Relaxed structures: MoSi2

Films of MoSi2 with (0001) faces were cut to different thicknesses. Each has the bulk's composition, and bare surfaces. The in-plane lattice was held at the bulk's, and all atoms relaxed.

The (0001) surface of MoSi2 (P6222), 10.9 Å film, relaxed in PBEsol (Quantum ESPRESSO):
15
Lattice="4.5747 0 0 -2.2873 3.9618 0 0 0 21.7592" pbc="T T F"
Si 3.419 0.718 6.465
Si -1.131 3.243 6.465
Mo 1.144 1.981 6.655
Si 1.116 0.624 8.681
Mo -1.144 1.981 8.732
Si 1.171 3.338 8.681
Mo 2.287 0 10.88
Si 0 1.295 10.88
Si 2.287 2.667 10.88
Mo 1.144 1.981 13.027
Si 3.458 0.624 13.078
Si -1.171 3.338 13.078
Mo -1.144 1.981 15.104
Si 1.156 0.718 15.294
Si 1.131 3.243 15.294
